Crystal record: CaMgW2S8 (I-4)

This crystal was modelled from CaMgW2O8 (I-4; itself made from CaWO4 by substitution) by replacing O by S.

The geometry is from PBEsol (VASP, 520 eV cutoff) under symmetry constraints. Values from the machine-learned potential PET-OMAD-S follow a separate relaxation.

Computing times, on virtual CPUs of a shared server
Method | k-points | One run
PBEsol (VASP) | 8×8×8 | 3.9 min on 8 CPUs
PET-OMAD-S | n/a | under 1 s on 1 CPU
One run is the wall time to compute the 12-atom cell from scratch, at fixed geometry with those k-points, plus any analysis of its bands, orbitals and charges, which differs between methods.

A machine-learned potential finds that this structure, once disturbed, distorts and gains at least 41 meV per atom. Spin-orbit coupling is left out of the properties listed below, though the crystal holds W. The formation energy's elemental references include the S8 molecule. In PBEsol, the conduction edge lies off the points of symmetry and was only roughly located, which at times puts the electron mass 10% or more off. In PBEsol, the valence edge lies off the points of symmetry and was only roughly located, which at times puts the hole mass 10% or more off.

Band gap (eV): PBEsol gives 0.35
Formation energy (eV/atom): PBEsol gives −0.702
Volume per atom (Å³): PBEsol gives 22.31, PET-OMAD-S gives 22.06
Harmonic-mean electron mass (m_e): PBEsol gives 0.680
Harmonic-mean hole mass (m_e): PBEsol gives 0.96

In PBEsol the gap is indirect; the valence edge is mainly S p; the conduction edge is mainly W d.

At 0 K, PET-OMAD-S finds it unstable against strain.

{"space_group": "I-4 (No. 82)", "abc_angstrom": [5.954, 5.954, 15.107], "angles": [90, 90, 90], "sites": [["S", "8g", 0.2633, 0.1465, 0.0835], ["S", "8g", 0.1545, 0.2213, 0.3248], ["Mg", "2d", 0.5, 0, 0.25], ["Ca", "2b", 0, 0, 0.5], ["W", "2c", 0, 0.5, 0.25], ["W", "2a", 0, 0, 0]]}

Ca has 8 S at 2.83 to 3.10 Å; Mg has 8 S at 2.69 to 3.01 Å; W has 4 S at 2.19 to 2.21 Å.